Orthorhombic La3Rh3Sn2Sb from first principles

This crystal was built from LaRhSn (P-62m) by replacing 33.3% of the Sn by Sb in an ordered pattern.

How was it computed?
Structure relaxed by PBEsol in the program VASP. Also run on that structure: r2SCAN (VASP). Relaxed separately: the machine-learned potential MACE-MPA-0.

Computing times, on virtual CPUs of a shared server
Method | k-points | One run
PBEsol (VASP) | 5×5×7 | 5 min on 2 CPUs
r2SCAN (VASP) | 5×5×7 | 5.6 min on 4 CPUs
MACE-MPA-0 | n/a | under 1 s on 1 CPU
One run is the wall time to compute the 9-atom cell from scratch, at fixed geometry with those k-points, plus any analysis of its bands, orbitals and charges, which differs between methods.

The density of states is a broadened average over interpolated bands, and can be 20% or more from the value at the Fermi level itself.

Where are the atoms?
data_La3Rh3Sn2Sb
_symmetry_space_group_name_H-M 'Amm2'
_symmetry_Int_Tables_number 38
_cell_length_a 4.147
_cell_length_b 12.907
_cell_length_c 7.473
_cell_angle_alpha 90
_cell_angle_beta 90
_cell_angle_gamma 90
loop_
_atom_site_label
_atom_site_fract_x
_atom_site_fract_y
_atom_site_fract_z
Rh1 0.5 0.334 0.0007
Rh2 0 0 0.9947
Sb1 0.5 0 0.7509
Sn1 0.5 0.1238 0.1261
La1 0 0.2912 0.2923
La2 0 0 0.4162

What does the calculation predict?
Formation energy (eV/atom): PBEsol gives −0.942, MACE-MPA-0 gives −0.940
Volume per atom (Å³): PBEsol gives 22.22, MACE-MPA-0 gives 23.28
Bulk modulus (GPa): MACE-MPA-0 gives 91
Density of states within 0.4 eV of E_F (states/eV per atom): PBEsol gives 0.48, r2SCAN gives 0.43

It has no band gap in PBEsol, and the states at the Fermi level are mainly Rh d and La d. PBEsol in the program GPAW has no result, as it didn't converge within the allowed steps. LDA in the program GPAW has no result, as it didn't converge within the allowed steps.

What is known of its stability?
At 0 K, MACE-MPA-0 finds no imaginary vibration in a supercell of 18 atoms. Its PBEsol energy of mixing from LaRhSn and LaRhSb in the P-62m structure is −18 meV/atom.